Relaxed structures: WMo3N4

In WMo3N4, one N atom in 16 (next to 3 Mo and 3 W) was replaced by C or O. All runs used one cell of 32 atoms, in which the atoms and the lattice relaxed.

C substituting for N (next to 3 Mo and 3 W) in WMo3N4 (P-6m2), 1 in 16, relaxed in PBEsol (Quantum ESPRESSO):
{"group": "P3m1", "cell": {"a": 5.675, "c": 11.326}, "sites": [["C", "1a", 0, 0, 0.122], ["Mo", "1b", "1/3", "2/3", 0.252], ["Mo", "1b", "1/3", "2/3", 0.4998], ["Mo", "1b", "1/3", "2/3", 0.7485], ["Mo", "3d", 0.3294, 0.1647, 0.2505], ["Mo", "3d", 0.3334, 0.1667, 0.7478], ["Mo", "3d", 0.3335, 0.1668, 0.4998], ["N", "1a", 0, 0, 0.8805], ["N", "1c", "2/3", "1/3", 0.3819], ["N", "1c", "2/3", "1/3", 0.6216], ["N", "3d", 0.0022, 0.5011, 0.8803], ["N", "3d", 0.1667, 0.3333, 0.6207], ["N", "3d", 0.1667, 0.3334, 0.3787], ["N", "3d", 0.5003, 0.0007, 0.1197], ["W", "1b", "1/3", "2/3", 0.0004], ["W", "3d", 0.3326, 0.1663, 0.0003]]}

O substituting for N (next to 3 Mo and 3 W) in WMo3N4 (P-6m2), 1 in 16, relaxed in PBEsol (Quantum ESPRESSO):
{"group": "P3m1", "cell": {"a": 5.668, "c": 11.388}, "sites": [["Mo", "1b", "1/3", "2/3", 0.2523], ["Mo", "1b", "1/3", "2/3", 0.5], ["Mo", "1b", "1/3", "2/3", 0.7464], ["Mo", "3d", 0.3322, 0.1661, 0.5013], ["Mo", "3d", 0.3328, 0.1664, 0.748], ["Mo", "3d", 0.3422, 0.1711, 0.2571], ["N", "1a", 0, 0, 0.8803], ["N", "1c", "2/3", "1/3", 0.3768], ["N", "1c", "2/3", "1/3", 0.6205], ["N", "3d", 0.1665, 0.333, 0.3794], ["N", "3d", 0.1669, 0.3337, 0.6217], ["N", "3d", 0.5006, 0.0012, 0.1187], ["N", "3d", 0.5007, 0.0014, 0.8794], ["O", "1a", 0, 0, 0.114], ["W", "1b", "1/3", "2/3", 0.9996], ["W", "3d", 0.338, 0.169, 0.9979]]}
